Relaxed structures: CdZnSSe

In CdZnSSe, every Zn atom was replaced by Be or Mg. Each began in the structure of CdZnSSe, and the atoms and the lattice relaxed within its symmetry.

CdZnSSe (R3m), relaxed in PW91 (GPAW):
{"group": "R3m", "cell": {"a": 4.111, "c": 20.166}, "sites": [["Cd", "3a", 0, 0, 0.9978], ["S", "3a", 0, 0, 0.6193], ["Se", "3a", 0, 0, 0.1299], ["Zn", "3a", 0, 0, 0.503]]}

CdZnSSe (R3m), relaxed in MS2 (GPAW):
{"group": "R3m", "cell": {"a": 4.067, "c": 20.005}, "sites": [["Cd", "3a", 0, 0, 0.9984], ["S", "3a", 0, 0, 0.619], ["Se", "3a", 0, 0, 0.13], ["Zn", "3a", 0, 0, 0.5026]]}

CdBeSSe (R3m), relaxed in PW91 (GPAW):
{"group": "R3m", "cell": {"a": 3.907, "c": 19.456}, "sites": [["Be", "3a", 0, 0, 0.4958], ["Cd", "3a", 0, 0, 0.9998], ["S", "3a", 0, 0, 0.3896], ["Se", "3a", 0, 0, 0.8648]]}

CdBeSSe (R3m), relaxed in MS2 (GPAW):
{"group": "R3m", "cell": {"a": 3.862, "c": 19.407}, "sites": [["Be", "3a", 0, 0, 0.5039], ["Cd", "3a", 0, 0, 0.0011], ["S", "3a", 0, 0, 0.6101], ["Se", "3a", 0, 0, 0.1349]]}

CdMgSSe (R3m), relaxed in PW91 (GPAW):
{"group": "R3m", "cell": {"a": 4.211, "c": 20.507}, "sites": [["Cd", "3a", 0, 0, 0.0026], ["Mg", "3a", 0, 0, 0.4973], ["S", "3a", 0, 0, 0.3774], ["Se", "3a", 0, 0, 0.8727]]}

CdMgSSe (R3m), relaxed in MS2 (GPAW):
{"group": "R3m", "cell": {"a": 4.179, "c": 20.331}, "sites": [["Cd", "3a", 0, 0, 0.0024], ["Mg", "3a", 0, 0, 0.4974], ["S", "3a", 0, 0, 0.3774], ["Se", "3a", 0, 0, 0.8728]]}
